Computed properties of Ag2Cu3In5 (P3m1)

This crystal was built from Ni2Cu3In5 (P3m1; itself made from In by substitution) by replacing Ni by Ag.

Method
We optimised the atoms and lattice with plane-wave PBEsol in VASP, keeping the symmetry. For comparison we relaxed it with the machine-learned potential PET-OMat-S.

Computing times, on virtual CPUs of a shared Intel Xeon server
Method | k-points | One run
PBEsol (VASP) | 12×12×2 | 4.2 min on 4 CPUs
r2SCAN (VASP) | 12×12×2 | 5.8 min on 8 CPUs
MGGAC (VASP) | 12×12×2 | 13 min on 8 CPUs
PET-OMat-S | n/a | under 1 s on 1 CPU
One run is the wall time to compute the 10-atom cell from scratch, at fixed geometry with those k-points, plus any analysis of its bands, orbitals and charges, which differs between methods.

A machine-learned potential finds that this structure, once disturbed, distorts and gains at least 81 meV per atom. The density of states is a broadened average over interpolated bands, and can be 20% or more from the value at the Fermi level itself.

Structure
The crystal is trigonal (P3m1). Its primitive cell in JSON:
{"lattice_angstrom": [[3.1544, 0.0, 0.0], [-1.5772, 2.7318, 0.0], [0.0, 0.0, 22.1227]], "species": ["Ag", "Ag", "Cu", "Cu", "Cu", "In", "In", "In", "In", "In"], "fractional": [[0.3333, 0.6667, 0.4683], [0.3333, 0.6667, 0.6746], [0.3333, 0.6667, 0.0103], [0.3333, 0.6667, 0.8668], [0.6667, 0.3333, 0.9388], [0.6667, 0.3333, 0.1015], [0.3333, 0.6667, 0.2302], [0.6667, 0.3333, 0.3604], [0.6667, 0.3333, 0.5712], [0.6667, 0.3333, 0.7779]]}

Properties
Property | PBEsol | PET-OMat-S
Formation energy (eV/atom) | 0.137 | 0.119
Volume per atom (Å³) | 19.06 | 20.41
Density of states at E_F (states/eV per atom) | 0.34 | n/a

It has no band gap in PBEsol. With 16×16×3 k-points in place of 12×12×2, PBEsol gives a density of states at E_F of 0.31 states/eV per atom.

Stability
At 0 K, PET-OMat-S finds a vibration that is very soft or unstable. In PBEsol it is unstable against its elements.